Relaxed structures: LaAgSb2

In LaAgSb2, every La atom was replaced by Li or Y. Each began in the structure of LaAgSb2, and the atoms and the lattice relaxed within its symmetry.

YAgSb2 (P4/nmm), relaxed in PBEsol (VASP):
{"group": "P4/nmm", "origin": 2, "cell": {"a": 4.272, "c": 10.293}, "sites": [["Ag", "2a", 0.25, 0.75, 0], ["Sb", "2b", 0.25, 0.75, 0.5], ["Sb", "2c", 0.25, 0.25, 0.8166], ["Y", "2c", 0.25, 0.25, 0.2624]]}

YAgSb2 (P4/nmm), relaxed in PBE (GPAW):
{"group": "P4/nmm", "origin": 2, "cell": {"a": 4.324, "c": 10.537}, "sites": [["Ag", "2a", 0.25, 0.75, 0], ["Sb", "2b", 0.25, 0.75, 0.5], ["Sb", "2c", 0.25, 0.25, 0.8159], ["Y", "2c", 0.25, 0.25, 0.2644]]}
